Relaxed structures: BiSbSe2Te

In BiSbSe2Te, one Bi atom in 7 was replaced by Ti or Cd. All runs used one cell of 35 atoms, in which the atoms and the lattice relaxed.

Ti substituting for Bi in BiSbSe2Te (R3m), 1 in 7, spin-polarized, relaxed in PBE+D3(BJ) (VASP):
{"group": "R3", "cell": {"a": 10.992, "c": 28.591}, "sites": [["Bi", "9b", 0.0478, 0.807, 0.1176], ["Bi", "9b", 0.1445, 0.4247, 0.451], ["Sb", "3a", 0, 0, 0.2621], ["Sb", "9b", 0.0474, 0.8084, 0.9284], ["Sb", "9b", 0.1427, 0.4274, 0.263], ["Se", "3a", 0, 0, 0.0635], ["Se", "3a", 0, 0, 0.6479], ["Se", "9b", 0.0473, 0.8086, 0.3137], ["Se", "9b", 0.0512, 0.8121, 0.7295], ["Se", "9b", 0.1386, 0.4305, 0.6467], ["Se", "9b", 0.1686, 0.4603, 0.0723], ["Te", "3a", 0, 0, 0.8579], ["Te", "9b", 0.0447, 0.8201, 0.5229], ["Te", "9b", 0.1438, 0.4279, 0.8588], ["Ti", "3a", 0, 0, 0.4573]]}

Cd substituting for Bi in BiSbSe2Te (R3m), 1 in 7, relaxed in PBE+D3(BJ) (VASP):
{"group": "R3", "cell": {"a": 10.958, "c": 28.847}, "sites": [["Bi", "9b", 0.0497, 0.8097, 0.9755], ["Bi", "9b", 0.1419, 0.4261, 0.3089], ["Cd", "3a", 0, 0, 0.3045], ["Sb", "3a", 0, 0, 0.1202], ["Sb", "9b", 0.0412, 0.8036, 0.785], ["Sb", "9b", 0.1413, 0.4281, 0.1205], ["Se", "3a", 0, 0, 0.5058], ["Se", "3a", 0, 0, 0.921], ["Se", "9b", 0.0477, 0.8094, 0.5876], ["Se", "9b", 0.0483, 0.8098, 0.1718], ["Se", "9b", 0.1429, 0.4292, 0.5043], ["Se", "9b", 0.1448, 0.4313, 0.9234], ["Te", "3a", 0, 0, 0.7176], ["Te", "9b", 0.0461, 0.8146, 0.3826], ["Te", "9b", 0.1427, 0.4287, 0.7173]]}
